Relaxed structures: Cs2NaAlF6

Films of Cs2NaAlF6 with (110) faces were cut to different thicknesses. Each has the bulk's composition, and bare surfaces. Indices refer to the conventional cell of the ordered crystal (Fm-3m). The in-plane lattice was held at the bulk's, and all atoms relaxed.

Cs2NaAlF6 (Fm-3m), relaxed in HSE06:
{"group": "Fm-3m", "cell": {"a": 8.67}, "sites": [["Al", "4b", 0, 0, 0.5], ["Cs", "8c", 0.25, 0.25, 0.25], ["F", "24e", 0, 0, 0.2881], ["Na", "4a", 0, 0, 0]]}

The (110) surface of Cs2NaAlF6 (Fm-3m), 6.1 Å film, relaxed in HSE06:
20
Lattice="6.1315 0 0 0 8.6713 0 0 0 18.6355" pbc="T T F"
F 1.762 0 6.761
F 4.369 0 6.761
Cs 0 2.109 7.497
Cs 0 6.562 7.497
Al 3.066 0 7.954
F 3.066 1.887 8.017
F 3.066 6.784 8.017
Na 3.066 4.336 8.212
F 1.805 0 9.306
F 4.327 0 9.306
F 1.261 4.336 9.33
F 4.87 4.336 9.33
Na 0 0 10.423
F 0 2.448 10.618
F 0 6.223 10.618
Al 0 4.336 10.682
Cs 3.066 2.227 11.138
Cs 3.066 6.445 11.138
F 1.304 4.336 11.875
F 4.828 4.336 11.875

The (110) surface of Cs2NaAlF6 (Fm-3m), 6.1 Å film, relaxed in PBEsol:
20
Lattice="6.0618 0 0 0 8.5727 0 0 0 18.6355" pbc="T T F"
F 1.721 0 6.74
F 4.341 0 6.74
Cs 0 2.068 7.573
Cs 0 6.505 7.573
Al 3.031 0 7.933
F 3.031 1.893 8.003
F 3.031 6.68 8.003
Na 3.031 4.286 8.153
F 1.765 0 9.292
F 4.296 0 9.292
F 1.265 4.286 9.344
F 4.796 4.286 9.344
Na 0 0 10.482
F 0 2.393 10.632
F 0 6.179 10.632
Al 0 4.286 10.703
Cs 3.031 2.219 11.062
Cs 3.031 6.354 11.062
F 1.31 4.286 11.895
F 4.752 4.286 11.895

The (110) surface of Cs2NaAlF6 (Fm-3m), 6.1 Å film, relaxed in r2SCAN:
20
Lattice="6.0776 0 0 0 8.5951 0 0 0 18.6355" pbc="T T F"
F 1.741 0 6.738
F 4.337 0 6.738
Cs 0 2.098 7.537
Cs 0 6.497 7.537
Al 3.039 0 7.932
F 3.039 1.889 8.008
F 3.039 6.706 8.008
Na 3.039 4.298 8.185
F 1.773 0 9.279
F 4.305 0 9.279
F 1.266 4.298 9.356
F 4.812 4.298 9.356
Na 0 0 10.451
F 0 2.408 10.627
F 0 6.187 10.627
Al 0 4.298 10.704
Cs 3.039 2.199 11.098
Cs 3.039 6.396 11.098
F 1.298 4.298 11.897
F 4.779 4.298 11.897

The (110) surface of Cs2NaAlF6 (Fm-3m), 9.1 Å film, relaxed in HSE06:
30
Lattice="6.1315 0 0 0 8.6713 0 0 0 21.6664" pbc="T T F"
F 1.766 0 6.592
F 4.366 0 6.592
Cs 0 2.044 7.51
Cs 0 6.628 7.51
Al 3.066 0 7.782
F 3.066 1.902 7.853
F 3.066 6.769 7.853
Na 3.066 4.336 8.253
F 1.761 0 9.117
F 4.371 0 9.117
F 1.284 4.336 9.519
F 4.848 4.336 9.519
Na 0 0 10.833
Cs 3.066 2.084 10.833
F 0 2.513 10.833
Al 0 4.336 10.833
F 0 6.158 10.833
Cs 3.066 6.587 10.833
F 1.284 4.336 12.147
F 4.848 4.336 12.147
F 1.761 0 12.549
F 4.371 0 12.549
Na 3.066 4.336 13.414
F 3.066 1.902 13.814
F 3.066 6.769 13.814
Al 3.066 0 13.885
Cs 0 2.044 14.156
Cs 0 6.628 14.156
F 1.766 0 15.075
F 4.366 0 15.075

The (110) surface of Cs2NaAlF6 (Fm-3m), 9.1 Å film, relaxed in PBEsol:
30
Lattice="6.0618 0 0 0 8.5727 0 0 0 21.6664" pbc="T T F"
F 1.722 0 6.615
F 4.34 0 6.615
Cs 0 2.014 7.596
Cs 0 6.559 7.596
Al 3.031 0 7.803
F 3.031 1.904 7.876
F 3.031 6.669 7.876
Na 3.031 4.286 8.215
F 1.724 0 9.148
F 4.337 0 9.148
F 1.282 4.286 9.516
F 4.779 4.286 9.516
Na 0 0 10.833
Cs 3.031 2.073 10.833
F 0 2.455 10.833
Al 0 4.286 10.833
F 0 6.118 10.833
Cs 3.031 6.5 10.833
F 1.282 4.286 12.15
F 4.779 4.286 12.15
F 1.724 0 12.518
F 4.337 0 12.518
Na 3.031 4.286 13.451
F 3.031 1.904 13.79
F 3.031 6.669 13.79
Al 3.031 0 13.864
Cs 0 2.014 14.071
Cs 0 6.559 14.071
F 1.722 0 15.052
F 4.34 0 15.052

The (110) surface of Cs2NaAlF6 (Fm-3m), 9.1 Å film, relaxed in r2SCAN:
30
Lattice="6.0776 0 0 0 8.5951 0 0 0 21.6664" pbc="T T F"
F 1.74 0 6.61
F 4.338 0 6.61
Cs 0 2.045 7.571
Cs 0 6.55 7.571
Al 3.039 0 7.798
F 3.039 1.9 7.872
F 3.039 6.695 7.872
Na 3.039 4.298 8.23
F 1.733 0 9.136
F 4.344 0 9.136
F 1.28 4.298 9.521
F 4.798 4.298 9.521
Na 0 0 10.833
Cs 3.039 2.081 10.833
F 0 2.472 10.833
Al 0 4.298 10.833
F 0 6.123 10.833
Cs 3.039 6.515 10.833
F 1.28 4.298 12.146
F 4.798 4.298 12.146
F 1.733 0 12.53
F 4.344 0 12.53
Na 3.039 4.298 13.436
F 3.039 1.9 13.795
F 3.039 6.695 13.795
Al 3.039 0 13.868
Cs 0 2.045 14.095
Cs 0 6.55 14.095
F 1.74 0 15.056
F 4.338 0 15.056

The (110) surface of Cs2NaAlF6 (Fm-3m), 12.1 Å film, relaxed in HSE06:
40
Lattice="6.1315 0 0 0 8.6713 0 0 0 24.6973" pbc="T T F"
F 1.768 0 6.62
F 4.363 0 6.62
Cs 0 2.057 7.474
Cs 0 6.614 7.474
Al 3.066 0 7.817
F 3.066 1.894 7.884
F 3.066 6.778 7.884
Na 3.066 4.336 8.193
F 1.762 0 9.153
F 4.369 0 9.153
F 1.276 4.336 9.398
F 4.856 4.336 9.398
Na 0 0 10.684
F 0 2.5 10.698
Al 0 4.336 10.71
F 0 6.172 10.698
Cs 3.066 2.123 10.895
Cs 3.066 6.548 10.895
F 1.295 4.336 12.003
F 4.836 4.336 12.003
F 1.771 0 12.695
F 4.361 0 12.695
Cs 0 2.213 13.802
Cs 0 6.459 13.802
Al 3.066 0 13.987
F 3.066 1.836 13.999
Na 3.066 4.336 14.013
F 3.066 6.835 13.999
F 1.79 0 15.3
F 4.342 0 15.3
F 1.303 4.336 15.544
F 4.828 4.336 15.544
Na 0 0 16.504
F 0 2.442 16.813
F 0 6.229 16.813
Al 0 4.336 16.88
Cs 3.066 2.278 17.224
Cs 3.066 6.393 17.224
F 1.297 4.336 18.077
F 4.834 4.336 18.077

The (110) surface of Cs2NaAlF6 (Fm-3m), 12.1 Å film, relaxed in PBEsol:
40
Lattice="6.0618 0 0 0 8.5727 0 0 0 24.6973" pbc="T T F"
F 1.725 0 6.654
F 4.337 0 6.654
Cs 0 2.019 7.591
Cs 0 6.554 7.591
Al 3.031 0 7.849
F 3.031 1.899 7.919
F 3.031 6.674 7.919
Na 3.031 4.286 8.181
F 1.726 0 9.195
F 4.335 0 9.195
F 1.278 4.286 9.443
F 4.784 4.286 9.443
F 0 2.447 10.749
F 0 6.126 10.749
Na 0 0 10.785
Al 0 4.286 10.758
Cs 3.031 2.104 10.889
Cs 3.031 6.468 10.889
F 1.302 4.286 12.056
F 4.759 4.286 12.056
F 1.728 0 12.641
F 4.333 0 12.641
Cs 0 2.182 13.808
Cs 0 6.391 13.808
Al 3.031 0 13.939
F 3.031 1.84 13.948
Na 3.031 4.286 13.912
F 3.031 6.733 13.948
F 1.753 0 15.254
F 4.309 0 15.254
F 1.305 4.286 15.502
F 4.757 4.286 15.502
Na 0 0 16.517
F 0 2.388 16.778
Al 0 4.286 16.848
F 0 6.185 16.778
Cs 3.031 2.268 17.106
Cs 3.031 6.305 17.106
F 1.306 4.286 18.043
F 4.756 4.286 18.043

The (110) surface of Cs2NaAlF6 (Fm-3m), 12.1 Å film, relaxed in r2SCAN:
40
Lattice="6.0776 0 0 0 8.5951 0 0 0 24.6973" pbc="T T F"
F 1.744 0 6.645
F 4.334 0 6.645
Cs 0 2.051 7.55
Cs 0 6.544 7.55
Al 3.039 0 7.84
F 3.039 1.894 7.911
F 3.039 6.701 7.911
Na 3.039 4.298 8.19
F 1.734 0 9.177
F 4.343 0 9.177
F 1.277 4.298 9.436
F 4.801 4.298 9.436
Na 0 0 10.748
F 0 2.462 10.728
Al 0 4.298 10.745
F 0 6.133 10.728
Cs 3.039 2.111 10.893
Cs 3.039 6.484 10.893
F 1.295 4.298 12.039
F 4.783 4.298 12.039
F 1.744 0 12.658
F 4.334 0 12.658
Cs 0 2.186 13.804
Cs 0 6.409 13.804
Na 3.039 4.298 13.949
Al 3.039 0 13.953
F 3.039 1.835 13.969
F 3.039 6.76 13.969
F 1.762 0 15.262
F 4.315 0 15.262
F 1.304 4.298 15.52
F 4.773 4.298 15.52
Na 0 0 16.508
F 0 2.403 16.786
F 0 6.192 16.786
Al 0 4.298 16.857
Cs 3.039 2.246 17.147
Cs 3.039 6.349 17.147
F 1.295 4.298 18.053
F 4.783 4.298 18.053
